Relaxed structures: CdZn4Se3Te2

Biaxial strain was applied to CdZn4Se3Te2 in the (001) plane. Positive strain is tensile. Indices refer to the conventional cell of the ordered crystal (Cm). The atoms and the rest of the lattice relaxed, so that the only stress is the imposed one.

CdZn4Se3Te2 (Cm), relaxed in HSE06:
{"group": "Cm", "cell": {"a": 13.939, "b": 4.206, "c": 10.376, "beta": 119.59}, "sites": [["Cd", "2a", 0.4998, 0.5, 0.9823], ["Se", "2a", 0.2012, 0, 0.5546], ["Se", "2a", 0.4084, 0, 0.3592], ["Se", "2a", 0.489, 0.5, 0.7209], ["Te", "2a", 0.1142, 0.5, 0.173], ["Te", "2a", 0.2872, 0.5, 0.9462], ["Zn", "2a", 0.1044, 0.5, 0.4209], ["Zn", "2a", 0.1855, 0, 0.7831], ["Zn", "2a", 0.3174, 0.5, 0.2206], ["Zn", "2a", 0.3929, 0, 0.5892]]}

CdZn4Se3Te2 (Cm), -0.8% biaxial strain in the (001) plane, relaxed in HSE06:
{"group": "Cm", "cell": {"a": 13.828, "b": 4.172, "c": 10.393, "beta": 118.95}, "sites": [["Cd", "2a", 0.0003, 0, 0.9818], ["Se", "2a", 0.2011, 0, 0.5548], ["Se", "2a", 0.408, 0, 0.3592], ["Se", "2a", 0.4891, 0.5, 0.7211], ["Te", "2a", 0.1137, 0.5, 0.1731], ["Te", "2a", 0.2871, 0.5, 0.9467], ["Zn", "2a", 0.1044, 0.5, 0.4208], ["Zn", "2a", 0.1861, 0, 0.7831], ["Zn", "2a", 0.3173, 0.5, 0.2203], ["Zn", "2a", 0.3931, 0, 0.589]]}

CdZn4Se3Te2 (Cm), -0.8% biaxial strain in the (001) plane, relaxed in PBEsol:
{"group": "Cm", "cell": {"a": 13.66, "b": 4.123, "c": 10.27, "beta": 118.95}, "sites": [["Cd", "2a", 0.0001, 0, 0.981], ["Se", "2a", 0.2012, 0, 0.5552], ["Se", "2a", 0.4081, 0, 0.3591], ["Se", "2a", 0.4887, 0.5, 0.7197], ["Te", "2a", 0.114, 0.5, 0.174], ["Te", "2a", 0.2867, 0.5, 0.947], ["Zn", "2a", 0.1047, 0.5, 0.4216], ["Zn", "2a", 0.186, 0, 0.7833], ["Zn", "2a", 0.3178, 0.5, 0.2206], ["Zn", "2a", 0.3926, 0, 0.5885]]}

CdZn4Se3Te2 (Cm), -0.8% biaxial strain in the (001) plane, relaxed in r2SCAN:
{"group": "Cm", "cell": {"a": 13.758, "b": 4.152, "c": 10.35, "beta": 118.99}, "sites": [["Cd", "2a", 0.0003, 0, 0.9809], ["Se", "2a", 0.2013, 0, 0.5556], ["Se", "2a", 0.4083, 0, 0.3592], ["Se", "2a", 0.4885, 0.5, 0.7192], ["Te", "2a", 0.1143, 0.5, 0.1748], ["Te", "2a", 0.2863, 0.5, 0.9467], ["Zn", "2a", 0.1049, 0.5, 0.422], ["Zn", "2a", 0.1858, 0, 0.7831], ["Zn", "2a", 0.3177, 0.5, 0.2206], ["Zn", "2a", 0.3926, 0, 0.588]]}

CdZn4Se3Te2 (Cm), +0.8% biaxial strain in the (001) plane, relaxed in HSE06:
{"group": "Cm", "cell": {"a": 14.051, "b": 4.24, "c": 10.361, "beta": 120.24}, "sites": [["Cd", "2a", 0.4995, 0.5, 0.9829], ["Se", "2a", 0.2013, 0, 0.5545], ["Se", "2a", 0.4087, 0, 0.3592], ["Se", "2a", 0.4889, 0.5, 0.7206], ["Te", "2a", 0.1147, 0.5, 0.1728], ["Te", "2a", 0.2874, 0.5, 0.9458], ["Zn", "2a", 0.1044, 0.5, 0.4209], ["Zn", "2a", 0.185, 0, 0.783], ["Zn", "2a", 0.3174, 0.5, 0.221], ["Zn", "2a", 0.3927, 0, 0.5894]]}

CdZn4Se3Te2 (Cm), +0.8% biaxial strain in the (001) plane, relaxed in PBEsol:
{"group": "Cm", "cell": {"a": 13.88, "b": 4.189, "c": 10.236, "beta": 120.28}, "sites": [["Cd", "2a", 0.4993, 0.5, 0.982], ["Se", "2a", 0.2014, 0, 0.5548], ["Se", "2a", 0.4089, 0, 0.3592], ["Se", "2a", 0.4885, 0.5, 0.7191], ["Te", "2a", 0.1153, 0.5, 0.1738], ["Te", "2a", 0.287, 0.5, 0.9459], ["Zn", "2a", 0.1046, 0.5, 0.4217], ["Zn", "2a", 0.1849, 0, 0.7831], ["Zn", "2a", 0.318, 0.5, 0.2214], ["Zn", "2a", 0.3922, 0, 0.5889]]}

CdZn4Se3Te2 (Cm), +0.8% biaxial strain in the (001) plane, relaxed in r2SCAN:
{"group": "Cm", "cell": {"a": 13.98, "b": 4.219, "c": 10.317, "beta": 120.3}, "sites": [["Cd", "2a", 0.4993, 0.5, 0.9819], ["Se", "2a", 0.2015, 0, 0.5552], ["Se", "2a", 0.4092, 0, 0.3592], ["Se", "2a", 0.4883, 0.5, 0.7187], ["Te", "2a", 0.1155, 0.5, 0.1744], ["Te", "2a", 0.2866, 0.5, 0.9457], ["Zn", "2a", 0.1048, 0.5, 0.422], ["Zn", "2a", 0.1847, 0, 0.7829], ["Zn", "2a", 0.3179, 0.5, 0.2214], ["Zn", "2a", 0.3922, 0, 0.5884]]}

CdZn4Se3Te2 (Cm), +1.6% biaxial strain in the (001) plane, relaxed in HSE06:
{"group": "Cm", "cell": {"a": 14.162, "b": 4.273, "c": 10.348, "beta": 120.89}, "sites": [["Cd", "2a", 0.4991, 0.5, 0.9834], ["Se", "2a", 0.2013, 0, 0.5543], ["Se", "2a", 0.4091, 0, 0.3592], ["Se", "2a", 0.4888, 0.5, 0.7204], ["Te", "2a", 0.1152, 0.5, 0.1727], ["Te", "2a", 0.2875, 0.5, 0.9453], ["Zn", "2a", 0.1044, 0.5, 0.4209], ["Zn", "2a", 0.1846, 0, 0.7829], ["Zn", "2a", 0.3175, 0.5, 0.2213], ["Zn", "2a", 0.3926, 0, 0.5896]]}

CdZn4Se3Te2 (Cm), +1.6% biaxial strain in the (001) plane, relaxed in PBEsol:
{"group": "Cm", "cell": {"a": 13.99, "b": 4.223, "c": 10.222, "beta": 120.97}, "sites": [["Cd", "2a", 0.001, 0, 0.0174], ["Se", "2a", 0.0116, 0, 0.2811], ["Se", "2a", 0.0908, 0.5, 0.6407], ["Se", "2a", 0.2986, 0.5, 0.4454], ["Te", "2a", 0.2129, 0, 0.0546], ["Te", "2a", 0.3842, 0, 0.8263], ["Zn", "2a", 0.108, 0.5, 0.4109], ["Zn", "2a", 0.1819, 0, 0.7782], ["Zn", "2a", 0.3156, 0.5, 0.217], ["Zn", "2a", 0.3955, 0, 0.5783]]}

CdZn4Se3Te2 (Cm), +1.6% biaxial strain in the (001) plane, relaxed in r2SCAN:
{"group": "Cm", "cell": {"a": 14.091, "b": 4.253, "c": 10.305, "beta": 120.97}, "sites": [["Cd", "2a", 0.0011, 0, 0.0176], ["Se", "2a", 0.0119, 0, 0.2815], ["Se", "2a", 0.0905, 0.5, 0.6407], ["Se", "2a", 0.2984, 0.5, 0.4449], ["Te", "2a", 0.2134, 0, 0.0548], ["Te", "2a", 0.384, 0, 0.8257], ["Zn", "2a", 0.1079, 0.5, 0.4114], ["Zn", "2a", 0.182, 0, 0.7782], ["Zn", "2a", 0.3158, 0.5, 0.2172], ["Zn", "2a", 0.3952, 0, 0.578]]}

CdZn4Se3Te2 (Cm), +1.6% biaxial strain in the (001) plane, other dimensions held, relaxed in HSE06:
{"group": "Cm", "cell": {"a": 14.162, "b": 4.273, "c": 10.417, "beta": 119.98}, "sites": [["Cd", "2a", 0.4995, 0.5, 0.9837], ["Se", "2a", 0.2011, 0, 0.5541], ["Se", "2a", 0.4086, 0, 0.359], ["Se", "2a", 0.4893, 0.5, 0.7214], ["Te", "2a", 0.1146, 0.5, 0.1723], ["Te", "2a", 0.2874, 0.5, 0.9453], ["Zn", "2a", 0.1041, 0.5, 0.4206], ["Zn", "2a", 0.1851, 0, 0.783], ["Zn", "2a", 0.3169, 0.5, 0.2207], ["Zn", "2a", 0.3932, 0, 0.5899]]}

CdZn4Se3Te2 (Cm), +1.6% biaxial strain in the (001) plane, other dimensions held, relaxed in PBEsol:
{"group": "Cm", "cell": {"a": 13.99, "b": 4.223, "c": 10.292, "beta": 120.0}, "sites": [["Cd", "2a", 0.4994, 0.5, 0.983], ["Se", "2a", 0.2012, 0, 0.5543], ["Se", "2a", 0.4088, 0, 0.3591], ["Se", "2a", 0.4889, 0.5, 0.72], ["Te", "2a", 0.1151, 0.5, 0.1732], ["Te", "2a", 0.287, 0.5, 0.9454], ["Zn", "2a", 0.1043, 0.5, 0.4213], ["Zn", "2a", 0.185, 0, 0.7831], ["Zn", "2a", 0.3175, 0.5, 0.2211], ["Zn", "2a", 0.3927, 0, 0.5895]]}

CdZn4Se3Te2 (Cm), +1.6% biaxial strain in the (001) plane, other dimensions held, relaxed in r2SCAN:
{"group": "Cm", "cell": {"a": 14.091, "b": 4.253, "c": 10.373, "beta": 120.03}, "sites": [["Cd", "2a", 0.4994, 0.5, 0.9829], ["Se", "2a", 0.2014, 0, 0.5548], ["Se", "2a", 0.409, 0, 0.3591], ["Se", "2a", 0.4887, 0.5, 0.7195], ["Te", "2a", 0.1154, 0.5, 0.1739], ["Te", "2a", 0.2866, 0.5, 0.9452], ["Zn", "2a", 0.1046, 0.5, 0.4216], ["Zn", "2a", 0.1848, 0, 0.7829], ["Zn", "2a", 0.3174, 0.5, 0.2212], ["Zn", "2a", 0.3927, 0, 0.589]]}
